Computed properties of Rb2KInI3Br (Pm)

This crystal was built from Rb2TlInBr4 (P2/m) by replacing Tl by K, then replacing 75% of the Br by I in an ordered pattern.

How was it computed?
The geometry is from HSE06 (our DFT code, 420 eV cutoff) under symmetry constraints. Values from r2SCAN (our DFT code) and the machine-learned potential PET-OMat-S follow a separate relaxation.

Computing times, on virtual CPUs of a shared Intel Xeon server
Method | k-points | One run
HSE06 (our DFT code) | 3×5×3 | 2.2 min on 2 CPUs
r2SCAN (our DFT code) | 3×5×3 | 2.1 min on 1 CPU
mTASK (VASP) | 3×5×3 | not given
PET-OMat-S | n/a | under 1 s on 1 CPU
One run is the wall time to compute the 8-atom cell from scratch, at fixed geometry with those k-points, plus any analysis of its bands, orbitals and charges, which differs between methods.

Spin-orbit coupling is left out of the properties listed below, though the crystal holds I. The formation energy's elemental references include the Br2 molecule and the I2 molecule.

Where are the atoms?
{"space_group": "Pm (No. 6)", "abc_angstrom": [8.795, 5.047, 8.822], "angles": [90, 109.47, 90], "sites": [["I", "1a", 0.2637, 0, 0.748], ["Br", "1a", 0.7457, 0, 0.2377], ["I", "1b", 0.2627, 0.5, 0.2573], ["I", "1b", 0.7368, 0.5, 0.7477], ["Rb", "1a", 0.9971, 0, 0.0043], ["Rb", "1b", 0.9813, 0.5, 0.4842], ["In", "1a", 0.4979, 0, 0.5042], ["K", "1b", 0.5147, 0.5, 0.0165]]}

What does the calculation predict?
Property | HSE06 | r2SCAN | PET-OMat-S
Band gap (eV) | 3.71 | 3.31 | n/a
Formation energy (eV/atom) | −1.467 | −1.584 | −1.408
Volume per atom (Å³) | 46.16 | 45.14 | 46.83
Bulk modulus (GPa) | n/a | n/a | 10

In HSE06 the gap is nearly direct. mTASK in the program VASP disagrees on the band gap, giving 5.04 eV.

What is known of its stability?
At 0 K, HSE06 finds no imaginary vibration at the zone centre, though PBEsol in our DFT code finds a vibration that is very soft or unstable. Its HSE06 energy of mixing from Rb2KInBr4 and Rb2KInI4 in the P2/m structure is +4 meV/atom.